Monoclinic MgAl2Nb6C3 from first principles

MgAl2Nb6C3 was modelled from MgTi2C (R3m) by replacing Ti by Nb, then replacing 66.7% of the Mg by Al in an ordered pattern.

Method
Structure relaxed by r2SCAN in our DFT code. Also run on that structure: LDA (VASP). Relaxed separately: the machine-learned potential PET-OMAD-S.

Computing times, on virtual CPUs of a shared AMD EPYC server
Method | k-points | One run
r2SCAN (our DFT code) | 7×7×4 | 1.8 min on 1 CPU
LDA (VASP) | 7×7×4 | not given
HSE03 (our DFT code) | 7×7×4 | 81 s on 6 CPUs
PET-OMAD-S | n/a | under 1 s on 1 CPU
One run is the wall time to compute the 12-atom cell from scratch, at fixed geometry with those k-points, plus any analysis of its bands, orbitals and charges, which differs between methods.

The formation energy's elemental references include diamond-cubic C. The density of states is a broadened average over interpolated bands, and can be 20% or more from the value at the Fermi level itself.

Structure
The crystal is monoclinic (Cm). Its primitive cell in POSCAR format:
MgAl2Nb6C3
1.0
-4.6614 2.6911 0
0 -5.3821 -0.0001
0 -1.7939 7.1455
C Al Mg Nb
3 2 1 6
Direct
0.0002 0.8328 0.5018
0.3331 0.4993 0.5018
0.6667 0.167 0.4988
0.9994 0.0002 0.9977
0.334 0.6676 0.9977
0.6667 0.3347 0.9989
0.0033 0.2246 0.3258
0.33 0.888 0.3258
0.6667 0.5607 0.3275
0.6667 0.7795 0.6736
0.0027 0.4413 0.674
0.3306 0.1052 0.674

Stability
At 0 K, PBEsol in our DFT code finds no imaginary vibration at the zone centre.

Properties
Formation energy (eV/atom): r2SCAN gives −0.535, PET-OMAD-S gives −0.476
Volume per atom (Å³): r2SCAN gives 14.94, PET-OMAD-S gives 14.70
Bulk modulus (GPa): r2SCAN gives 167, PET-OMAD-S gives 147
Density of states within 0.4 eV of E_F (states/eV per atom): r2SCAN gives 0.36, LDA gives 0.40
Shear modulus (GPa): r2SCAN gives 109, PET-OMAD-S gives 92
Debye temperature from elasticity (K): r2SCAN gives 560, PET-OMAD-S gives 514

It has no band gap in r2SCAN, and the states at the Fermi level are mainly Nb d. It has none in HSE03 either.